Relaxed structures: CoNiAl2

One point defect at a time was put into CoNiAl2: Co vacancy (site 1 of 3); Co vacancy (site 3 of 3). The perfect cell has 24 atoms. Its lattice was held, and the atoms relaxed.

A neutral Co vacancy (site 1 of 3) in CoNiAl2 (Imm2), 24-atom cell, spin-polarized, relaxed in PBE (VASP):
23
Lattice="-2.0293 -2.8862 -6.0938 2.0293 2.8862 -6.0938 4.0585 -5.7725 0" pbc="T T T"
Al 4.057 -4.286 -10.21
Al -0.001 -1.451 -10.168
Co 1.999 -2.888 -10.114
Al 2.031 -4.36 -8.093
Ni 0 -2.886 -8.085
Ni 4.059 -2.886 -8.113
Al 2.029 -1.431 -8.149
Ni 0.028 0.011 -8.146
Al 0.046 -4.39 -6.066
Al 4.017 -4.364 -6.061
Ni 2.017 -2.83 -6.113
Al -0.046 -1.383 -6.066
Al 4.1 -1.408 -6.061
Co 2.029 0 -6.125
Ni 2.041 2.83 -6.113
Al 2.031 -4.373 -4.116
Co 0 -2.886 -4.089
Al 2.03 -1.436 -4.074
Co 4.059 -2.886 -4.036
Co 0.03 0.001 -4.02
Ni 2.001 -2.897 -2.052
Al 0 -1.455 -2.055
Al 4.057 -4.298 -2

A neutral Co vacancy (site 3 of 3) in CoNiAl2 (Imm2), 24-atom cell, spin-polarized, relaxed in PBE (VASP):
23
Lattice="-2.0293 -2.8862 -6.0938 2.0293 2.8862 -6.0938 4.0585 -5.7725 0" pbc="T T T"
Al 4.028 -4.332 -10.172
Al -0.034 -1.415 -10.17
Co 2.017 -2.845 -10.141
Al 2.031 -4.367 -8.201
Ni 0 -2.886 -8.141
Ni 4.059 -2.886 -8.12
Al 2.03 -1.432 -8.129
Ni 0.029 0.008 -8.078
Co 2.029 -5.772 -6.139
Al -0.001 -4.342 -6.062
Ni 2 -2.897 -6.148
Al 0.001 -1.431 -6.062
Co 2.029 0 -6.083
Al 4.059 -4.317 -6.021
Al 4.058 -1.455 -6.021
Al 2.059 -4.326 -4.078
Al 2.063 -1.471 -4.076
Co 0 -2.886 -4.037
Co 0.012 -0.041 -4.047
Al 4.057 -4.291 -2.107
Ni 2.001 -2.894 -1.984
Al 0 -1.454 -2.035
Ni 0.029 0.011 -0.055
